Relaxed structures: Al5AsSb4

Biaxial strain was applied to Al5AsSb4 in the (0001) plane. Positive strain is tensile. Indices refer to the conventional cell of the ordered crystal (R3m). On the cubic axes of the simpler crystal in which As and Sb aren't told apart, (0001) is of the type {111}. The atoms and the rest of the lattice relaxed, so that the only stress is the imposed one.

Al5AsSb4 (R3m), -2% biaxial strain in the (0001) plane, relaxed in PBEsol (VASP):
{"group": "R3m", "cell": {"a": 4.209, "c": 53.223}, "sites": [["Al", "3a", 0, 0, 0.2037], ["Al", "3a", 0, 0, 0.4004], ["Al", "3a", 0, 0, 0.597], ["Al", "3a", 0, 0, 0.802], ["Al", "3a", 0, 0, 0.9988], ["As", "3a", 0, 0, 0.25], ["Sb", "3a", 0, 0, 0.0487], ["Sb", "3a", 0, 0, 0.4503], ["Sb", "3a", 0, 0, 0.6471], ["Sb", "3a", 0, 0, 0.8519]]}

Al5AsSb4 (R3m), -1% biaxial strain in the (0001) plane, relaxed in PBEsol (VASP):
{"group": "R3m", "cell": {"a": 4.252, "c": 52.913}, "sites": [["Al", "3a", 0, 0, 0.0014], ["Al", "3a", 0, 0, 0.1982], ["Al", "3a", 0, 0, 0.4031], ["Al", "3a", 0, 0, 0.5998], ["Al", "3a", 0, 0, 0.7965], ["As", "3a", 0, 0, 0.7499], ["Sb", "3a", 0, 0, 0.1479], ["Sb", "3a", 0, 0, 0.3527], ["Sb", "3a", 0, 0, 0.5495], ["Sb", "3a", 0, 0, 0.9511]]}

Al5AsSb4 (R3m), +1% biaxial strain in the (0001) plane, relaxed in PBEsol (VASP):
{"group": "R3m", "cell": {"a": 4.338, "c": 52.315}, "sites": [["Al", "3a", 0, 0, 0.2031], ["Al", "3a", 0, 0, 0.3999], ["Al", "3a", 0, 0, 0.5967], ["Al", "3a", 0, 0, 0.8014], ["Al", "3a", 0, 0, 0.9983], ["As", "3a", 0, 0, 0.2503], ["Sb", "3a", 0, 0, 0.0493], ["Sb", "3a", 0, 0, 0.4509], ["Sb", "3a", 0, 0, 0.6477], ["Sb", "3a", 0, 0, 0.8524]]}

Al5AsSb4 (R3m), +2% biaxial strain in the (0001) plane, relaxed in PBEsol (VASP):
{"group": "R3m", "cell": {"a": 4.381, "c": 52.029}, "sites": [["Al", "3a", 0, 0, 0.0019], ["Al", "3a", 0, 0, 0.1987], ["Al", "3a", 0, 0, 0.4034], ["Al", "3a", 0, 0, 0.6003], ["Al", "3a", 0, 0, 0.7971], ["As", "3a", 0, 0, 0.7496], ["Sb", "3a", 0, 0, 0.1474], ["Sb", "3a", 0, 0, 0.3521], ["Sb", "3a", 0, 0, 0.549], ["Sb", "3a", 0, 0, 0.9505]]}

Al5AsSb4 (R3m), +2% biaxial strain in the (0001) plane, other dimensions held, relaxed in PBEsol (VASP):
{"group": "R3m", "cell": {"a": 4.381, "c": 52.609}, "sites": [["Al", "3a", 0, 0, 0.0017], ["Al", "3a", 0, 0, 0.1986], ["Al", "3a", 0, 0, 0.4033], ["Al", "3a", 0, 0, 0.6002], ["Al", "3a", 0, 0, 0.797], ["As", "3a", 0, 0, 0.7498], ["Sb", "3a", 0, 0, 0.1476], ["Sb", "3a", 0, 0, 0.3522], ["Sb", "3a", 0, 0, 0.5491], ["Sb", "3a", 0, 0, 0.9506]]}
